Relaxed structures: GePbC

Films of GePbC with (11-20) faces were cut to different thicknesses. Each has the bulk's composition, and bare surfaces. Indices refer to the conventional cell of the ordered crystal (P-3m1). The in-plane lattice was held at the bulk's, and all atoms relaxed.

GePbC (P-3m1), relaxed in r2SCAN (VASP):
{"group": "P-3m1", "cell": {"a": 3.834, "c": 9.616}, "sites": [["C", "2d", "1/3", "2/3", 0.2546], ["Ge", "2d", "1/3", "2/3", 0.0512], ["Pb", "2c", 0, 0, 0.3404]]}

GePbC (P-3m1), relaxed in PBEsol (VASP):
{"group": "P-3m1", "cell": {"a": 3.813, "c": 9.585}, "sites": [["C", "2d", "1/3", "2/3", 0.2557], ["Ge", "2d", "1/3", "2/3", 0.0523], ["Pb", "2c", 0, 0, 0.3411]]}

The (11-20) surface of GePbC (P-3m1), 3.9 Å film, relaxed in r2SCAN (VASP):
12
Lattice="9.6164 0 0 0 6.6415 0 0 0 14.9269" pbc="T T F"
Ge 8.999 1.125 6.449
Pb 3.172 3.252 6.448
Pb 6.445 3.389 6.448
Ge 0.618 5.516 6.449
C 7.188 1.263 6.697
C 2.428 5.378 6.697
C 2.428 2.057 8.23
C 7.188 4.584 8.23
Pb 6.445 0.069 8.479
Ge 0.618 2.196 8.478
Ge 8.999 4.446 8.478
Pb 3.172 6.573 8.479

The (11-20) surface of GePbC (P-3m1), 3.9 Å film, relaxed in PBEsol (VASP):
12
Lattice="9.5846 0 0 0 6.6044 0 0 0 14.9269" pbc="T T F"
Ge 8.978 1.124 6.456
Pb 3.19 3.225 6.475
Pb 6.394 3.379 6.475
Ge 0.607 5.481 6.456
C 7.162 1.271 6.703
C 2.423 5.333 6.703
C 2.423 2.031 8.224
C 7.162 4.573 8.224
Pb 6.394 0.077 8.452
Ge 0.607 2.179 8.471
Ge 8.978 4.426 8.471
Pb 3.19 6.527 8.452

The (11-20) surface of GePbC (P-3m1), 5.8 Å film, relaxed in r2SCAN (VASP):
18
Lattice="9.6164 0 0 0 6.6415 0 0 0 16.8537" pbc="T T F"
Ge 9.045 1.179 6.339
Ge 0.571 5.462 6.339
Pb 3.108 3.218 6.418
Pb 6.508 3.423 6.418
C 7.265 1.312 6.743
C 2.351 5.33 6.743
Pb 6.356 0.06 8.427
Ge 0.54 2.137 8.427
C 2.452 2.14 8.427
C 7.164 4.502 8.427
Ge 9.077 4.504 8.427
Pb 3.261 6.581 8.427
C 7.265 1.312 10.11
C 2.351 5.33 10.11
Pb 3.108 3.218 10.436
Pb 6.508 3.423 10.436
Ge 9.045 1.179 10.515
Ge 0.571 5.462 10.515

The (11-20) surface of GePbC (P-3m1), 5.8 Å film, relaxed in PBEsol (VASP):
18
Lattice="9.5846 0 0 0 6.6044 0 0 0 16.8537" pbc="T T F"
Ge 9.017 1.173 6.345
Ge 0.568 5.432 6.345
Pb 3.129 3.216 6.455
Pb 6.456 3.388 6.455
C 7.236 1.299 6.766
C 2.349 5.306 6.766
Pb 6.324 0.053 8.427
Ge 0.539 2.127 8.427
C 2.455 2.123 8.427
C 7.13 4.481 8.427
Ge 9.046 4.477 8.427
Pb 3.26 6.551 8.427
C 7.236 1.299 10.087
C 2.349 5.306 10.087
Pb 3.129 3.216 10.399
Pb 6.456 3.388 10.399
Ge 9.017 1.173 10.509
Ge 0.568 5.432 10.509

The (11-20) surface of GePbC (P-3m1), 7.7 Å film, relaxed in r2SCAN (VASP):
24
Lattice="9.6164 0 0 0 6.6415 0 0 0 18.7806" pbc="T T F"
Ge 9.024 1.158 6.388
Pb 3.121 3.212 6.366
Pb 6.495 3.43 6.366
Ge 0.593 5.484 6.388
C 7.253 1.324 6.814
C 2.363 5.318 6.814
Ge 0.545 2.205 8.413
C 2.448 2.184 8.415
Ge 9.071 4.437 8.413
C 7.168 4.457 8.415
Pb 6.348 0.008 8.451
Pb 3.269 6.634 8.451
Pb 3.269 3.313 10.33
Pb 6.348 3.328 10.33
C 7.168 1.137 10.366
Ge 9.071 1.116 10.368
Ge 0.545 5.526 10.368
C 2.448 5.505 10.366
C 2.363 1.997 11.967
C 7.253 4.644 11.967
Pb 6.495 0.109 12.414
Ge 0.593 2.163 12.393
Ge 9.024 4.478 12.393
Pb 3.121 6.533 12.414

The (11-20) surface of GePbC (P-3m1), 7.7 Å film, relaxed in PBEsol (VASP):
24
Lattice="9.5846 0 0 0 6.6044 0 0 0 18.7806" pbc="T T F"
Ge 8.997 1.159 6.396
Pb 3.134 3.182 6.393
Pb 6.451 3.422 6.393
Ge 0.588 5.445 6.396
C 7.233 1.337 6.859
C 2.351 5.267 6.859
Ge 0.551 2.191 8.415
C 2.454 2.159 8.426
C 7.13 4.445 8.426
Ge 9.033 4.414 8.415
Pb 6.32 0.018 8.462
Pb 3.265 6.586 8.462
Pb 3.265 3.284 10.319
Pb 6.32 3.32 10.319
C 7.13 1.143 10.354
Ge 9.033 1.112 10.366
Ge 0.551 5.493 10.366
C 2.454 5.461 10.354
C 2.351 1.965 11.922
C 7.233 4.639 11.922
Pb 6.451 0.12 12.387
Ge 0.588 2.143 12.385
Ge 8.997 4.461 12.385
Pb 3.134 6.485 12.387
